Crystal record: Cu2SnHfO4 (Cm)

Cu2SnHfO4 was modelled from Cu2SnGeO4 (Cm; itself made from SnO by substitution) by replacing Ge by Hf.

Structure relaxed by rev-vdW-DF2 in the program VASP. Also run on that structure: LDA+U (GPAW; U = 5.0 eV on Cu 3d).

Computing times, on virtual CPUs of a shared server
Method | k-points | One run
rev-vdW-DF2 (VASP) | 9×9×4 | not given
LDA+U (GPAW) | 9×9×4 | 9.6 min on 2 CPUs
r2SCAN+rVV10 (VASP) | 9×9×4 | not given
One run is the wall time to compute the 8-atom cell from scratch, at fixed geometry with those k-points, plus any analysis of its bands, orbitals and charges, which differs between methods.

An atom moved by 1.2 Å as the cell relaxed, so its bonds may not be those that it was built with. The cell's proportions changed by 29% as it relaxed. A machine-learned potential finds that this structure, once disturbed, distorts and gains at least 155 meV per atom. The density of states is a broadened average over interpolated bands, and can be 20% or more from the value at the Fermi level itself.

The crystal is monoclinic (Cm). Its primitive cell in extended XYZ format, in Å:
8
Lattice="2.8032 -2.7069 0.2615 2.8032 2.7069 0.2615 0.7821 0 7.2526" pbc="T T T"
O 3.98 -1.359 2.476
O 2.451 1.405 4.88
O 2.451 -1.405 4.88
O 3.98 1.359 2.476
Cu 3.61 0 6.037
Cu 1.112 0 5.483
Hf 5.288 0 3.633
Sn 2.682 0 1.237

Formation energy (eV/atom): rev-vdW-DF2 gives −1.648
Volume per atom (Å³): rev-vdW-DF2 gives 13.62
Density of states at E_F (states/eV per atom): rev-vdW-DF2 gives 0.19, LDA+U gives 0.10

It has no band gap in rev-vdW-DF2, and the states at the Fermi level are mainly Cu d and O p.